Ca2MgNiO6 (P4/mmm)

This crystal was modelled from Ca2MnCoO6 (P4/mmm; itself made from SrFeO3 by substitution) by replacing Co by Ni, then replacing Mn by Cu, then replacing Cu by Mg.

We optimised the atoms and lattice with plane-wave PBEsol in VASP, keeping the symmetry. For comparison we relaxed it with the machine-learned potential PET-OMat-S.

Computing times, on virtual CPUs of a shared server
Method | k-points | One run
PBEsol (VASP) | 8×8×4 | 6.3 min on 2 CPUs
PET-OMat-S | n/a | under 1 s on 1 CPU
One run is the wall time to compute the 10-atom cell from scratch, at fixed geometry with those k-points, plus any analysis of its bands, orbitals and charges, which differs between methods.

A machine-learned potential finds that this structure, once disturbed, distorts and gains at least 189 meV per atom. The density of states is a broadened average over interpolated bands, and can be 20% or more from the value at the Fermi level itself. PBEsol often misses the gap of magnetic compounds like this one. Bulk Ca2MgNiO6 was computed with parallel spins. At its relaxed geometry under PBEsol, one antiparallel start ends about 105 meV per magnetic atom higher, and no other order was tried.

The crystal is tetragonal (P4/mmm). Its primitive cell in extended XYZ format, in Å:
10
Lattice="3.8311 0 0 0 3.8311 0 0 0 7.4475" pbc="T T T"
O 1.916 1.916 5.461
O 0 1.916 0
O 1.916 0 0
O 1.916 1.916 1.987
O 0 1.916 3.724
O 1.916 0 3.724
Ca 0 0 5.531
Ca 0 0 1.916
Mg 1.916 1.916 0
Ni 1.916 1.916 3.724

Formation energy (eV/atom): PBEsol gives −1.797
Spin moment per atom (μB): PBEsol gives 0.25
Volume per atom (Å³): PBEsol gives 10.93, PET-OMat-S gives 11.59
Bulk modulus (GPa): PET-OMat-S gives 104
Density of states at E_F (states/eV per atom): PBEsol gives 0.63

It has no band gap in PBEsol, and the states at the Fermi level are mainly O p and Ni d.

At 0 K, PET-OMat-S finds it unstable, with imaginary vibration at the zone centre (down to 96i cm⁻¹).